Crystal record: Nb4PdPt3Ge4 (Pm)

Nb4PdPt3Ge4 was modelled from NbPtGe (Pnma) by replacing 25% of the Pt by Pd in an ordered pattern.

How was it computed?
The DFT code relaxed the cell in r2SCAN, with the DFT code's soft PAW datasets, plane waves to 500 eV, Gaussian smearing of 0.1 eV. A copy was also relaxed with the hybrid HSEsol and PBEsol.

Computing times, on virtual CPUs of a shared AMD EPYC server
Method | k-points | One run
r2SCAN | 5×8×4 | 3.1 min on 1 CPU
PBEsol | 5×8×4 | 2.1 min on 1 CPU
r2SCAN+SOC | 5×8×4 | 2.4 min on 4 CPUs
HSEsol | 5×8×4 | 1.8 min on 8 CPUs
One run is the wall time to compute the 12-atom cell from scratch, at fixed geometry with those k-points, plus any analysis of its bands, orbitals and charges, which differs between methods.

HSEsol tends to make a metal's bands too wide and its moments too large, so a GGA is often nearer to measurement. HSEsol is HSE06's screened hybrid on PBEsol in place of PBE. The density of states is a broadened average over interpolated bands, and can be 20% or more from the value at the Fermi level itself.

Where are the atoms?
data_Nb4PdPt3Ge4
_symmetry_space_group_name_H-M 'Pm'
_symmetry_Int_Tables_number 6
_cell_length_a 6.53
_cell_length_b 3.883
_cell_length_c 7.564
_cell_angle_alpha 90
_cell_angle_beta 90.32
_cell_angle_gamma 90
loop_
_atom_site_label
_atom_site_fract_x
_atom_site_fract_y
_atom_site_fract_z
Ge1 0.7682 0 0.3675
Ge2 0.2325 0.5 0.6294
Ge3 0.7334 0.5 0.875
Ge4 0.2672 0 0.1273
Nb1 0.5305 0 0.6611
Nb2 0.4714 0.5 0.3398
Nb3 0.9744 0.5 0.1671
Nb4 0.0256 0 0.8329
Pd1 0.6498 0 0.0627
Pt1 0.3472 0.5 0.9359
Pt2 0.846 0.5 0.565
Pt3 0.1539 0 0.4363

What is known of its stability?
At 0 K, PBEsol finds no imaginary vibration at the zone centre. Its r2SCAN energy of mixing from NbPtGe and NbPdGe in the Pnma structure is −3 meV/atom.

What does the calculation predict?
Property | r2SCAN | HSEsol | PBEsol
Formation energy (eV/atom) | −0.573 | n/a | −0.593
Volume per atom (Å³) | 15.98 | 15.49 | 15.69
Bulk modulus (GPa) | 201 | n/a | 211
Density of states within 0.4 eV of E_F (states/eV per atom) | 0.55 | 0.41 | 0.63
Shear modulus (GPa) | 64 | n/a | 69

It has no band gap in r2SCAN, and the states at the Fermi level are mainly Nb d. It has none in HSEsol either.